Relaxed structures: KNaTa2O6

In KNaTa2O6, every O atom was replaced by S or Se. Each began in the structure of KNaTa2O6, and the atoms and the lattice relaxed within its symmetry.

KNaTa2Se6 (P4/mmm), unstable to distortion according to a learned potential, relaxed in PBEsol:
{"group": "P4/mmm", "cell": {"a": 5.036, "c": 10.065}, "sites": [["K", "1d", 0.5, 0.5, 0.5], ["Na", "1c", 0.5, 0.5, 0], ["Se", "1a", 0, 0, 0], ["Se", "1b", 0, 0, 0.5], ["Se", "4i", 0, 0.5, 0.2471], ["Ta", "2g", 0, 0, 0.2494]]}
